Cubic ZrAuCuAl from first principles

This crystal was derived from ZrNiCuAl (F-43m) by replacing Ni by Au.

We optimised the atoms and lattice with plane-wave r2SCAN in our DFT code, keeping the symmetry. For comparison we relaxed it with the hybrid HSE06 (our DFT code).

Computing times, on virtual CPUs of a shared Intel Xeon server
Method | k-points | One run
r2SCAN (our DFT code) | 11×11×11 | 46 s on 1 CPU
r2SCAN (VASP) | 11×11×11 | not given
rSCAN (VASP) | 11×11×11 | not given
HISS (our DFT code) | 9×9×9 | 68 s on 4 CPUs
HSE06 (our DFT code) | 9×9×9 | 70 s on 4 CPUs
One run is the wall time to compute the 4-atom cell from scratch, at fixed geometry with those k-points, plus any analysis of its bands, orbitals and charges, which differs between methods.

The plasma energy is the unscreened one, from the bands' slopes on the Fermi surface, which was sampled on a fine grid of its own, and not on the k-mesh. It is not the plasmon's energy, which is shifted by transitions between bands. Among metals that have been measured, Drude fits to optical data mostly come within 10% of such values for simple and noble metals. They are up to about 40% lower for transition metals and their compounds, and lower still for strongly correlated ones. Spin-orbit coupling can matter with Au: in tests on metals with 5d elements, it lowered the plasma energy by 5% typically and 17% at most. The product ρλ of resistivity and mean free path follows from the Fermi surface alone, which was sampled on a fine grid of its own, and not on the k-mesh. It assumes one mean free path λ for all electrons, and gives neither ρ nor λ by itself. The smaller it is, the less resistivity a thin film's or wire's surfaces add. As a guide to real films it is rough: among metals that have been measured, fits to resistivity against thickness match it for some, and are larger for most, at times tenfold. Spin-orbit coupling can matter with Au: in tests on W and Pt, it raised ρλ by 10 to 25%. HSE06 tends to make a metal's bands too wide and its moments too large, so a GGA is often nearer to measurement.

{"space_group": "F-43m (No. 216)", "abc_angstrom": [6.432, 6.432, 6.432], "angles": [90, 90, 90], "sites": [["Al", "4b", 0, 0, 0.5], ["Au", "4c", 0.25, 0.25, 0.25], ["Cu", "4d", 0.25, 0.25, 0.75], ["Zr", "4a", 0, 0, 0]]}

Property | Method and value
Formation energy (eV/atom) | r2SCAN gives −0.465, HSE06 gives −0.481
Volume per atom (Å³) | r2SCAN gives 16.63, HSE06 gives 16.70
Drude plasma energy (mean over directions), in eV | r2SCAN gives 5.25
Resistivity times mean free path, ρλ (mean over directions), in 10⁻¹⁶ Ω m² | r2SCAN gives 13.5

It has no band gap in r2SCAN. It has none in HISS or HSE06 either.

At 0 K, r2SCAN finds no imaginary vibration at the zone centre, though PBEsol in our DFT code finds an imaginary vibration in a supercell of 256 atoms, which may only come from too few k-points.